CrPtTe4 (P2/m)

The starting structure is that of PtTe2 (P-3m1), with half of the Pt replaced by Cr in one ordered arrangement.

We optimised the atoms and lattice with plane-wave rev-vdW-DF2 in VASP, keeping the symmetry.

Computing times, on virtual CPUs of a shared server
Method | k-points | One run
rev-vdW-DF2 (VASP) | 7×9×6 | 2.2 min on 8 CPUs
r2SCAN (VASP) | 7×9×6 | 7 min on 8 CPUs
HSE06 (VASP) | 4×5×3 | 14 min on 16 CPUs
One run is the wall time to compute the 6-atom cell from scratch, at fixed geometry with those k-points, plus any analysis of its bands, orbitals and charges, which differs between methods.

The density of states is a broadened average over interpolated bands, and can be 20% or more from the value at the Fermi level itself. Bulk CrPtTe4 was computed with parallel spins. At its relaxed geometry under PBE+D3(BJ), one antiparallel start ends about 40 meV per magnetic atom higher, and no other order was tried.

Property | rev-vdW-DF2
Formation energy (eV/atom) | −0.245
Spin moment per atom (μB) | 0.45
Volume per atom (Å³) | 25.48
Density of states at E_F (states/eV per atom) | 0.38

It has no band gap in rev-vdW-DF2, and the states at the Fermi level are mainly Te p and Cr d.

The crystal is monoclinic (P2/m). Its primitive cell in extended XYZ format, in Å:
6
Lattice="5.5846 0 0.0092 0 3.9917 0 0.0127 0 6.859" pbc="T T T"
Cr 0.006 1.996 3.43
Te 1.428 1.996 5.716
Te 4.132 0 4.552
Te 1.465 0 2.316
Te 4.169 1.996 1.152
Pt 0 0 0